Orthorhombic Ta2NbAlCN3 from first principles

This crystal was built from Nb3VCN3 (Pmm2; itself made from NbN by substitution) by replacing V by Al, then replacing 66.7% of the Nb by Ta in an ordered pattern.

VASP relaxed the cell in r2SCAN, with PBE PAW potentials (C, N, Al, Nb_sv, Ta_pv), a 520 eV cutoff, Gaussian smearing of 0.1 eV. A copy was also relaxed with PBE (Quantum ESPRESSO) and the machine-learned potential MACE-MPA-0.

Computing times, on virtual CPUs of a shared server
Method | k-points | One run
r2SCAN (VASP) | 11×8×6 | not given
PBE (Quantum ESPRESSO) | 11×8×6 | 1.8 min on 4 CPUs
MACE-MPA-0 | n/a | under 1 s on 1 CPU
One run is the wall time to compute the 8-atom cell from scratch, at fixed geometry with those k-points, plus any analysis of its bands, orbitals and charges, which differs between methods.

The density of states is a broadened average over interpolated bands, and can be 20% or more from the value at the Fermi level itself. The formation energy's elemental references include diamond-cubic C.

The crystal is orthorhombic (Pmm2). Its primitive cell in extended XYZ format, in Å:
8
Lattice="0 3.0359 0 -4.3468 0 0 0 0 6.278" pbc="T T T"
C -2.173 1.518 1.424
N 0 0 6.232
N 0 0 3.118
N -2.173 1.518 4.941
Al -2.173 0 0.028
Nb -2.173 0 3.12
Ta 0 1.518 4.643
Ta 0 1.518 1.606

At 0 K, MACE-MPA-0 finds it unstable, with imaginary vibration at the zone centre (down to 156i cm⁻¹).

Formation energy (eV/atom): r2SCAN gives −0.960, PBE gives −0.809, MACE-MPA-0 gives −0.790
Volume per atom (Å³): r2SCAN gives 10.36, PBE gives 10.47, MACE-MPA-0 gives 10.61
Density of states within 0.4 eV of E_F (states/eV per atom): r2SCAN gives 0.27, PBE gives 0.30

It has no band gap in r2SCAN, and the states at the Fermi level are mainly Ta d and Nb d.